CaMg2Pt3 (P4/mmm)

CaMg2Pt3 was derived from CaMg2Au3 (P4/mmm) by replacing Au by Pt.

How was it computed?
r2SCAN: meta-GGA DFT (our DFT code), gave the structure
HSE06: hybrid DFT (our DFT code), relaxed for itself
PBEsol: plane-wave DFT (our DFT code), relaxed for itself

Computing times, on virtual CPUs of a shared AMD EPYC server
Method | k-points | One run
r2SCAN (our DFT code) | 12×12×4 | 45 s on 1 CPU
r2SCAN (VASP) | 12×12×4 | not given
PBEsol (our DFT code) | 12×12×4 | 35 s on 1 CPU
rMS-RPBEl (VASP) | 12×12×4 | not given
r2SCAN+SOC (our DFT code) | 12×12×4 | 70 s on 2 CPUs
HSE12 (our DFT code) | 10×10×3 | 45 s on 4 CPUs
HSE06 (our DFT code) | 10×10×3 | 43 s on 4 CPUs
RPA@r2SCAN (VASP) | n/a | not given
One run is the wall time to compute the 6-atom cell from scratch, at fixed geometry with those k-points, plus any analysis of its bands, orbitals and charges, which differs between methods. The RPA's time for a cell covers about twenty starts of its program, on the primitive cell and several k-meshes, which count as one run.

HSE06 tends to make a metal's bands too wide and its moments too large, so a GGA is often nearer to measurement. The density of states is a broadened average over interpolated bands, and can be 20% or more from the value at the Fermi level itself.

What does the calculation predict?
Formation energy (eV/atom): r2SCAN gives −0.867, HSE06 gives −0.904, PBEsol gives −0.770
Volume per atom (Å³): r2SCAN gives 16.94, HSE06 gives 16.99, PBEsol gives 16.69
Bulk modulus (GPa): HSE06 gives 113, PBEsol gives 117
Density of states at E_F (states/eV per atom): r2SCAN gives 0.29, HSE06 gives 0.24, PBEsol gives 0.30
Shear modulus (GPa): PBEsol gives 51
Debye temperature from elasticity (K): PBEsol gives 279

It has no band gap in r2SCAN. It has none in HSE12 or HSE06 either.

What is known of its stability?
At 0 K, r2SCAN finds no imaginary vibration at the zone centre. The RPA's numerical error is about 5 meV per atom in a crystal with a clear gap and 15 in one without, or at times three times that, so it doesn't resolve smaller differences. In RPA@r2SCAN (VASP), at the r2SCAN geometry, this crystal's formation energy from the elements is −0.808 eV/atom.

Where are the atoms?
The crystal is tetragonal (P4/mmm). Its primitive cell in JSON:
{"lattice_angstrom": [[3.0752, 0.0, 0.0], [0.0, 3.0752, 0.0], [0.0, 0.0, 10.7474]], "species": ["Mg", "Mg", "Ca", "Pt", "Pt", "Pt"], "fractional": [[0.0, 0.0, 0.3438], [0.0, 0.0, 0.6562], [0.0, 0.0, 0.0], [0.5, 0.5, 0.5], [0.5, 0.5, 0.1931], [0.5, 0.5, 0.8069]]}